Computed properties of Na2AgTlBr2Cl4 (P1)

This crystal was modelled from Na2AgTlCl6 (R3) by replacing 33.3% of the Cl by Br in an ordered pattern.

How was it computed?
The DFT code relaxed the cell in r2SCAN, with the DFT code's soft PAW datasets, plane waves to 500 eV, Gaussian smearing of 0.02 eV. A copy was also relaxed with PBEsol.

Computing times, on virtual CPUs of a shared AMD EPYC server
Method | k-points | One run
r2SCAN | 5×5×5 | 2.9 min on 1 CPU
PBEsol | 5×5×5 | 1.7 min on 1 CPU
r2SCAN+SOC | 5×5×5 | 3 min on 2 CPUs
One run is the wall time to compute the 10-atom cell from scratch, at fixed geometry with those k-points, plus any analysis of its bands, orbitals and charges, which differs between methods.

Spin-orbit coupling is left out of the properties listed below, though the crystal holds Tl. The formation energy's elemental references include the Br2 molecule.

Where are the atoms?
The crystal is triclinic (P1). Its primitive cell in extended XYZ format, in Å:
10
Lattice="3.579 2.011 6.2737 -3.4818 1.9925 6.2247 0.0294 -4.0344 6.2567" pbc="T T T"
Na 3.459 1.891 6.249
Na 0.133 0.145 9.463
Br 1.226 -1.839 7.443
Br -1.266 -2.244 10.531
Cl -2.05 -0.084 7.451
Cl 0.991 1.862 7.422
Cl -1.226 2.254 10.563
Cl 2.682 -0.078 10.622
Ag 0.163 0.016 14.981
Tl 0.036 -0.05 5.742

What does the calculation predict?
Property | Method and value
Band gap (eV) | r2SCAN gives 0.92, PBEsol gives 0.47
Formation energy (eV/atom) | r2SCAN gives −1.267, PBEsol gives −1.090
Volume per atom (Å³) | r2SCAN gives 26.64, PBEsol gives 26.09
Bulk modulus (GPa) | PBEsol gives 29

In r2SCAN the gap is direct; the valence edge is mainly Br p, Ag d and Cl p; the conduction edge is mainly Tl s, Cl p and Br p. The hybrid HSE06 in a DFT program has no result, as it relaxes the crystal to another structure. The machine-learned potential PET-OMat-S has no result, as it relaxes the crystal to another structure.

What is known of its stability?
At 0 K, r2SCAN finds no imaginary vibration at the zone centre.